Tetragonal TaNbGa from first principles

This crystal was built from Nb2Sn (I4/mmm) by replacing Sn by Ga, then replacing 50% of the Nb by Ta in an ordered pattern.

r2SCAN: meta-GGA DFT (VASP), gave the structure
HSE06: hybrid DFT (VASP), at the r2SCAN geometry
PBEsol: plane-wave DFT (GPAW), relaxed for itself
RPA@r2SCAN: random-phase approximation (VASP), at the r2SCAN geometry

Computing times, on virtual CPUs of a shared AMD EPYC server
Method | k-points | One run
r2SCAN (VASP) | 11×11×11 | not given
PBEsol (GPAW) | 11×11×11 | 3.8 min on 2 CPUs
r2SCAN+rVV10 (VASP) | 11×11×11 | not given
OFR2 (VASP) | 11×11×11 | not given
HSE06 (VASP) | 10×10×10 | not given
RPA@r2SCAN (VASP) | n/a | not given
PBEsol+DMFT (w2dynamics) | 12×12×12 | not given
One run is the wall time to compute the 3-atom cell from scratch, at fixed geometry with those k-points, plus any analysis of its bands, orbitals and charges, which differs between methods. HSE06 (VASP) takes its exact exchange from every second k-point along each axis. The RPA's time for a cell covers about twenty starts of its program, on the primitive cell and several k-meshes, which count as one run. DMFT's k-points and times are for primitive cells, which can have fewer atoms, and one run covers its bands and all the iterations of its loop.

The RPA's numerical error is about 5 meV per atom in a crystal with a clear gap and 15 in one without, or at times three times that, so it doesn't resolve smaller differences. Optical values are for the mean permittivity over polarisations, from direct transitions, broadened by 0.1 eV or more, and lack excitons, local fields and phonons. They have a k-mesh of their own (26×26×26), which can leave them a few per cent off. Free electrons have Gaussian fillings of 0.2 eV here, and an assumed damping of 0.1 eV. In tests on known metals, the reflectance of orange or red light was typically 5 points off, but up to 30 in coloured ones such as copper and gold. In tests on known crystals, the index and extinction at 193 nm were typically 0.1 off, and at times 0.6. HSE06 tends to make a metal's bands too wide and its moments too large, so a GGA is often nearer to measurement. The density of states is a broadened average over interpolated bands, and can be 20% or more from the value at the Fermi level itself.

The crystal is tetragonal (I4mm). Its primitive cell in fractional coordinates:
a, b, c = 3.42, 3.42, 4.999 Å; α, β, γ = 110°, 110°, 90°
Ta 0.6651 0.6651 0.3303
Nb 0.3349 0.3349 0.6697
Ga 0 0 0

Formation energy (eV/atom): r2SCAN gives −0.197, PBEsol gives −0.179, RPA@r2SCAN gives −0.208
Volume per atom (Å³): r2SCAN gives 17.06, PBEsol gives 16.78
Reflectance at 589 nm (%): r2SCAN gives 52.1, PBEsol gives 49.9
Refractive index at 589 nm: r2SCAN gives 3.49, PBEsol gives 3.37
Extinction coefficient at 193 nm: r2SCAN gives 2.53, PBEsol gives 2.81
Density of states within 0.4 eV of E_F (states/eV per atom): r2SCAN gives 0.79, HSE06 gives 0.63, PBEsol gives 0.83

It has no band gap in r2SCAN, and the states at the Fermi level are mainly Nb d and Ta d. It has none in HSE06 either. Dynamical mean-field theory (PBEsol+DMFT in w2dynamics; U = 3 eV and J = 0.48 eV on Nb d) describes the paramagnet at 600 K. Such results depend on U and J. The paramagnet is a Fermi liquid. It has a mass enhancement of 1.1 and no large unscreened d moment.

At 0 K, the machine-learned potential PET-OMat-S finds no imaginary vibration in a supercell of 24 atoms.